Relaxed structures: SiGe

The amount of Sb in SiGe was varied, by putting it in place of one Ge atom (site 3 of 8) in cells of 48 and 16 atoms. In each cell the atoms and the lattice relaxed.

SiGe (P3m1), relaxed in PBEsol (Quantum ESPRESSO):
{"group": "P3m1", "cell": {"a": 3.909, "c": 25.656}, "sites": [["Ge", "1a", 0, 0, 0.2959], ["Ge", "1a", 0, 0, 0.4508], ["Ge", "1a", 0, 0, 0.5463], ["Ge", "1a", 0, 0, 0.7957], ["Ge", "1b", "1/3", "2/3", 0.0788], ["Ge", "1b", "1/3", "2/3", 0.6716], ["Ge", "1c", "2/3", "1/3", 0.8292], ["Ge", "1c", "2/3", "1/3", 0.9252], ["Si", "1a", 0, 0, 0.0474], ["Si", "1a", 0, 0, 0.2024], ["Si", "1a", 0, 0, 0.7028], ["Si", "1a", 0, 0, 0.9563], ["Si", "1b", "1/3", "2/3", 0.1732], ["Si", "1b", "1/3", "2/3", 0.5774], ["Si", "1c", "2/3", "1/3", 0.3274], ["Si", "1c", "2/3", "1/3", 0.4195]]}

Sb substituting for Ge (site 3 of 8) in SiGe (P3m1), 4.17% Sb, relaxed in PBEsol (Quantum ESPRESSO):
{"group": "P31m", "cell": {"a": 6.798, "c": 25.781}, "sites": [["Ge", "1a", 0, 0, 0.9336], ["Ge", "2b", "1/3", "2/3", 0.831], ["Ge", "2b", "1/3", "2/3", 0.927], ["Ge", "3c", 0, 0.3334, 0.2961], ["Ge", "3c", 0, 0.3334, 0.4496], ["Ge", "3c", 0, 0.3336, 0.5447], ["Ge", "3c", 0, 0.3549, 0.7924], ["Ge", "3c", 0, 0.6669, 0.6692], ["Ge", "3c", 0, 0.6674, 0.0806], ["Sb", "1a", 0, 0, 0.8305], ["Si", "1a", 0, 0, 0.3271], ["Si", "1a", 0, 0, 0.4188], ["Si", "2b", "1/3", "2/3", 0.3271], ["Si", "2b", "1/3", "2/3", 0.4188], ["Si", "3c", 0, 0.3335, 0.2031], ["Si", "3c", 0, 0.334, 0.6999], ["Si", "3c", 0, 0.3345, 0.0497], ["Si", "3c", 0, 0.3379, 0.9589], ["Si", "3c", 0, 0.6669, 0.1746], ["Si", "3c", 0, 0.6671, 0.5753]]}

Sb substituting for Ge (site 3 of 8) in SiGe (P3m1), 12.5% Sb, relaxed in PBEsol (Quantum ESPRESSO):
16
Lattice="3.9225 0 0 -1.9612 -3.397 0 0 0 -26.5112" pbc="T T T"
Si 0 0 -25.683
Ge 1.961 -1.132 -24.933
Sb 1.961 -1.132 -22.01
Ge 0 0 -20.7
Si 0 0 -18.309
Ge 0 -2.265 -17.518
Si 0 -2.265 -15.096
Ge 0 0 -14.307
Ge 0 0 -11.853
Si 1.961 -1.132 -11.055
Si 1.961 -1.132 -8.689
Ge 0 0 -7.885
Si 0 0 -5.486
Si 0 -2.265 -4.742
Ge 0 -2.265 -2.314
Si 0 0 -1.509
